Relaxed structures: AuInSSe

In AuInSSe, every In atom was replaced by Ga or Sb. Each began in the structure of AuInSSe, and the atoms and the lattice relaxed within its symmetry.

AuGaSSe (R3m), unstable to distortion according to a learned potential, relaxed in PBE+D3(BJ) (VASP):
{"group": "R3m", "cell": {"a": 4.095, "c": 19.33}, "sites": [["Au", "3a", 0, 0, 0.4787], ["Ga", "3a", 0, 0, 0.0121], ["S", "3a", 0, 0, 0.1293], ["Se", "3a", 0, 0, 0.63]]}

AuSbSSe (R3m), unstable to distortion according to a learned potential, relaxed in PBE+D3(BJ) (VASP):
{"group": "R3m", "cell": {"a": 3.779, "c": 21.205}, "sites": [["Au", "3a", 0, 0, 0.445], ["S", "3a", 0, 0, 0.1738], ["Sb", "3a", 0, 0, 0.0233], ["Se", "3a", 0, 0, 0.6079]]}

AuGaSSe (R3m), held on the lattice of AuInSSe, relaxed in PBE+D3(BJ) (VASP):
{"group": "R3m", "cell": {"a": 4.189, "c": 20.26}, "sites": [["Au", "3a", 0, 0, 0.4728], ["Ga", "3a", 0, 0, 0.0143], ["S", "3a", 0, 0, 0.1279], ["Se", "3a", 0, 0, 0.635]]}
